ZnTaN2 (I41/amd)

This crystal was built from MgTaN2 (I41/amd) by replacing Mg by Zn.

We optimised the atoms and lattice with plane-wave r2SCAN in our DFT code, keeping the symmetry. For comparison we relaxed it with the hybrid HSE06 (our DFT code) and PBEsol (our DFT code).

Computing times, on virtual CPUs of a shared AMD EPYC server
Method | k-points | One run
r2SCAN (our DFT code) | 11×11×11 | 63 s on 1 CPU
r2SCAN (VASP) | 11×11×11 | not given
PBEsol (our DFT code) | 11×11×11 | 48 s on 1 CPU
TM (VASP) | 11×11×11 | not given
r2SCAN+SOC (our DFT code) | 11×11×11 | 2.2 min on 4 CPUs
HSE06 (our DFT code) | 10×10×10 | 41 s on 8 CPUs
One run is the wall time to compute the 8-atom cell from scratch, at fixed geometry with those k-points, plus any analysis of its bands, orbitals and charges, which differs between methods.

HSE06 tends to make a metal's bands too wide and its moments too large, so a GGA is often nearer to measurement. The density of states is a broadened average over interpolated bands, and can be 20% or more from the value at the Fermi level itself.

The crystal is tetragonal (I41/amd). Its primitive cell in JSON:
{"lattice_angstrom": [[-2.1435, 2.1435, 4.4927], [2.1435, -2.1435, 4.4927], [2.1435, 2.1435, -4.4927]], "species": ["N", "N", "N", "N", "Zn", "Zn", "Ta", "Ta"], "fractional": [[0.7501, 0.7501, 0.0], [0.9999, 0.4999, 0.5], [0.5001, 0.0001, 0.5], [0.2499, 0.2499, 0.0], [0.25, 0.75, 0.5], [0.5, 0.5, 0.0], [0.0, 0.0, 0.0], [0.75, 0.25, 0.5]]}

Property | r2SCAN | HSE06 | PBEsol
Formation energy (eV/atom) | −0.628 | −0.527 | −0.582
Volume per atom (Å³) | 10.32 | 10.27 | 10.20
Bulk modulus (GPa) | n/a | n/a | 269
Density of states at E_F (states/eV per atom) | 0.21 | 0.16 | 0.23
Shear modulus (GPa) | n/a | n/a | 127
Debye temperature from elasticity (K) | n/a | n/a | 516

It has no band gap in r2SCAN, and the states at the Fermi level are mainly Ta d. It has none in HSE06 either.

At 0 K, PBEsol finds an imaginary vibration in a supercell of 512 atoms, which may only come from too few k-points, though HSE06 finds no imaginary vibration at the zone centre.